Relaxed structures: BaSrHf2O6

Biaxial strain was applied to BaSrHf2O6 in the (110) plane. Positive strain is tensile. The atoms and the rest of the lattice relaxed, so that the only stress is the imposed one.

BaSrHf2O6 (P4/mmm), -1.6% biaxial strain in the (110) plane, relaxed in PBEsol (VASP):
{"group": "Cmmm", "cell": {"a": 5.74, "b": 5.898, "c": 8.117}, "sites": [["Ba", "2a", 0, 0, 0], ["Hf", "4l", 0, 0.5, 0.253], ["O", "2b", 0, 0.5, 0], ["O", "2c", 0, 0.5, 0.5], ["O", "8m", 0.25, 0.25, 0.2568], ["Sr", "2d", 0, 0, 0.5]]}

BaSrHf2O6 (P4/mmm), -0.8% biaxial strain in the (110) plane, relaxed in PBEsol (VASP):
{"group": "Cmmm", "cell": {"a": 5.787, "b": 5.865, "c": 8.183}, "sites": [["Ba", "2a", 0, 0, 0], ["Hf", "4l", 0, 0.5, 0.2531], ["O", "2b", 0, 0.5, 0], ["O", "2c", 0, 0.5, 0.5], ["O", "8m", 0.25, 0.25, 0.2567], ["Sr", "2d", 0, 0, 0.5]]}

BaSrHf2O6 (P4/mmm), +0.8% biaxial strain in the (110) plane, relaxed in PBEsol (VASP):
{"group": "Cmmm", "cell": {"a": 5.802, "b": 5.88, "c": 8.315}, "sites": [["Ba", "2b", 0, 0.5, 0], ["Hf", "4k", 0, 0, 0.2535], ["O", "2a", 0, 0, 0], ["O", "2d", 0, 0, 0.5], ["O", "8m", 0.25, 0.25, 0.2566], ["Sr", "2c", 0, 0.5, 0.5]]}

BaSrHf2O6 (P4/mmm), +1.6% biaxial strain in the (110) plane, relaxed in PBEsol (VASP):
{"group": "Cmmm", "cell": {"a": 5.772, "b": 5.927, "c": 8.381}, "sites": [["Ba", "2b", 0, 0.5, 0], ["Hf", "4k", 0, 0, 0.2536], ["O", "2a", 0, 0, 0], ["O", "2d", 0, 0, 0.5], ["O", "8m", 0.25, 0.25, 0.2566], ["Sr", "2c", 0, 0.5, 0.5]]}

BaSrHf2O6 (P4/mmm), +1.6% biaxial strain in the (110) plane, other dimensions held, relaxed in PBEsol (VASP):
{"group": "Cmmm", "cell": {"a": 5.834, "b": 5.927, "c": 8.381}, "sites": [["Ba", "2b", 0, 0.5, 0], ["Hf", "4k", 0, 0, 0.2536], ["O", "2a", 0, 0, 0], ["O", "2d", 0, 0, 0.5], ["O", "8m", 0.25, 0.25, 0.2565], ["Sr", "2c", 0, 0.5, 0.5]]}
